Crystal record: Pd4InGa3Sn4 (P-43m)

Pd4InGa3Sn4 was modelled from PdAl2 (Fm-3m) by replacing 50% of the Al by Sn in an ordered pattern, then replacing Al by In, then replacing 75% of the In by Ga in an ordered pattern.

How was it computed?
We optimised the atoms and lattice with plane-wave r2SCAN, keeping the symmetry. For comparison we relaxed it with the hybrid HSE06 and PBEsol.

Computing times, on virtual CPUs of a shared Intel Xeon server
Method | k-points | One run
r2SCAN | 5×5×5 | 91 s on 1 CPU
PBEsol | 5×5×5 | 35 s on 1 CPU
HSE06 | 5×5×5 | 2 min on 8 CPUs
One run is the wall time to compute the 12-atom cell from scratch, at fixed geometry with those k-points, plus any analysis of its bands, orbitals and charges, which differs between methods.

HSE06 tends to make a metal's bands too wide and its moments too large, so a GGA is often nearer to measurement. The density of states is a broadened average over interpolated bands, and can be 20% or more from the value at the Fermi level itself.

Where are the atoms?
The crystal is cubic (P-43m). Its primitive cell in extended XYZ format, in Å:
12
Lattice="0 -6.2705 0 -6.2705 0 0 0 0 -6.2705" pbc="T T T"
Sn -4.703 -4.703 -4.703
Sn -1.568 -4.703 -1.568
Sn -4.703 -1.568 -1.568
Sn -1.568 -1.568 -4.703
Ga -1.568 -1.568 -1.568
Ga -4.703 -1.568 -4.703
Ga -4.703 -4.703 -1.568
In -1.568 -4.703 -4.703
Pd -6.239 -0.032 -0.032
Pd -3.167 -0.032 -3.103
Pd -6.239 -3.103 -3.103
Pd -3.167 -3.103 -0.032

What does the calculation predict?
Property | Method and value
Formation energy (eV/atom) | r2SCAN gives −0.392, HSE06 gives −0.492, PBEsol gives −0.431
Volume per atom (Å³) | r2SCAN gives 20.55, HSE06 gives 20.54, PBEsol gives 20.26
Bulk modulus (GPa) | HSE06 gives 93, PBEsol gives 97
Density of states within 0.4 eV of E_F (states/eV per atom) | r2SCAN gives 0.35, HSE06 gives 0.32, PBEsol gives 0.36

It has no band gap in r2SCAN, and the states at the Fermi level are mainly Sn p and Ga p. It has none in HSE06 either.

What is known of its stability?
At 0 K, r2SCAN finds no imaginary vibration at the zone centre. Its r2SCAN energy of mixing from PdInSn and PdGaSn in the F-43m structure is +7 meV/atom.